Orthorhombic BaMnRhAsP from first principles

BaMnRhAsP was modelled from BaMnRhP2 (I-4m2) by replacing 50% of the P by As in an ordered pattern.

Method
We optimised the atoms and lattice with plane-wave PBEsol in VASP, keeping the symmetry. For comparison we relaxed it with the machine-learned potential PET-OMat-S.

Computing times, on virtual CPUs of a shared Intel Xeon server
Method | k-points | One run
PBEsol (VASP) | 7×6×7 | not given
r2SCAN (VASP) | 7×6×7 | not given
PET-OMat-S | n/a | under 1 s on 1 CPU
PBEsol+DMFT (w2dynamics) | 6×6×6 | 19 min on 8 CPUs
One run is the wall time to compute the 10-atom cell from scratch, at fixed geometry with those k-points, plus any analysis of its bands, orbitals and charges, which differs between methods. DMFT's k-points and times are for primitive cells, which can have fewer atoms, and one run covers its bands and all the iterations of its loop.

The properties listed below are for a state with no moment on Mn. Bulk BaMnRhAsP was computed without spin, since parallel spins gain little or nothing in it. At its relaxed geometry under PBEsol, an antiparallel start keeps its moments and ends about 5 meV per magnetic atom lower, which may be the k-mesh's error, so whether it is magnetic is left open. The formation energy's elemental references include antiferromagnetic fcc Mn and orthorhombic P. The density of states is a broadened average over interpolated bands, and can be 20% or more from the value at the Fermi level itself.

Structure
The crystal is orthorhombic (C2221). Its primitive cell in fractional coordinates:
a, b, c = 5.636, 5.628, 6.711 Å; α, β, γ = 90°, 114.83°, 90°
As 0.1458 0.5 0.2916
As 0.3542 0 0.7084
P 0.6584 0 0.3169
P 0.8416 0.5 0.6831
Mn 0.507 0.75 0.5
Mn 0.993 0.25 0.5
Rh 0.9945 0.75 0.5
Rh 0.5055 0.25 0.5
Ba 0.0008 0 0.0017
Ba 0.4992 0.5 0.9983

Stability
At 0 K, PET-OMat-S finds no imaginary vibration in a supercell of 80 atoms. Its PBEsol energy of mixing from BaMnRhP2 and BaMnRhAs2 in the I-4m2 structure is +7 meV/atom.

Properties
Formation energy (eV/atom): PBEsol gives −0.834, PET-OMat-S gives −0.807
Volume per atom (Å³): PBEsol gives 19.32, PET-OMat-S gives 20.55
Bulk modulus (GPa): PET-OMat-S gives 54
Density of states within 0.4 eV of E_F (states/eV per atom): PBEsol gives 0.64

It has no band gap in PBEsol, and the states at the Fermi level are mainly Mn d. Dynamical mean-field theory (PBEsol+DMFT in w2dynamics; U = 6 eV and J = 0.76 eV on Mn d; U = 4.5 eV and J = 0.67 eV on Rh d; a static U of 2 eV on As p and 2 eV on P p) describes the paramagnet at 600 K. Such results depend on U and J, and some true Mott insulators stay metals. The paramagnet is a Fermi liquid. It has a mass enhancement of 1.8 and unscreened d moments of up to 0.9 μB.